Relaxed structures: HfZrCN

One point defect at a time was put into HfZrCN: Zr vacancy; Hf vacancy. The perfect cell has 28 atoms. Its lattice was held, and the atoms relaxed.

A neutral Zr vacancy in HfZrCN (R3m), 28-atom cell, relaxed in r2SCAN (VASP):
{"group": "R3", "cell": {"a": 8.625, "c": 16.013}, "sites": [["C", "3a", 0, 0, 0.7114], ["C", "9b", 0.0506, 0.8001, 0.3771], ["C", "9b", 0.1411, 0.4297, 0.7132], ["Hf", "3a", 0, 0, 0.9649], ["Hf", "9b", 0.0485, 0.8151, 0.6274], ["Hf", "9b", 0.1475, 0.4337, 0.9683], ["N", "3a", 0, 0, 0.2192], ["N", "9b", 0.0431, 0.8061, 0.8817], ["N", "9b", 0.1306, 0.4136, 0.2204], ["Zr", "9b", 0.0505, 0.8046, 0.1296], ["Zr", "9b", 0.1399, 0.4222, 0.4626]]}
